Computed properties of SrCaZrPtO6 (Pmmm)

SrCaZrPtO6 was built from Sr2TiMnO6 (P4/mmm; itself made from SrTiO3 by substitution) by replacing 50% of the Sr by Ca in an ordered pattern, then replacing Ti by Zr, then replacing Mn by Pt.

We optimised the atoms and lattice with plane-wave PBEsol in VASP, keeping the symmetry. For comparison we relaxed it with the machine-learned potential CHGNet 0.3.0.

Computing times, on virtual CPUs of a shared server
Method | k-points | One run
PBEsol (VASP) | 5×5×7 | 3.1 min on 1 CPU
SCAN (VASP) | 5×5×7 | 3.2 min on 2 CPUs
CHGNet 0.3.0 | n/a | under 1 s on 1 CPU
One run is the wall time to compute the 10-atom cell from scratch, at fixed geometry with those k-points, plus any analysis of its bands, orbitals and charges, which differs between methods.

A machine-learned potential finds that this structure, once disturbed, distorts and gains at least 105 meV per atom.

The crystal is orthorhombic (Pmmm). Its primitive cell in fractional coordinates:
a, b, c = 5.668, 5.604, 4.103 Å; α, β, γ = 90°, 90°, 90°
O 0.7482 0.7429 0.5
O 0.7482 0.2571 0.5
O 0.5 0.5 0
O 0.2518 0.2571 0.5
O 0.2518 0.7429 0.5
O 0 0 0
Zr 0 0 0.5
Pt 0.5 0.5 0.5
Ca 0 0.5 0
Sr 0.5 0 0

At 0 K, CHGNet 0.3.0 finds it unstable, with imaginary vibration at the zone centre (down to 341i cm⁻¹).

Property | Method and value
Formation energy (eV/atom) | PBEsol gives −2.424
Volume per atom (Å³) | PBEsol gives 13.03, CHGNet 0.3.0 gives 13.63

It has no band gap in PBEsol, and the states at the Fermi level are mainly Pt d and O p.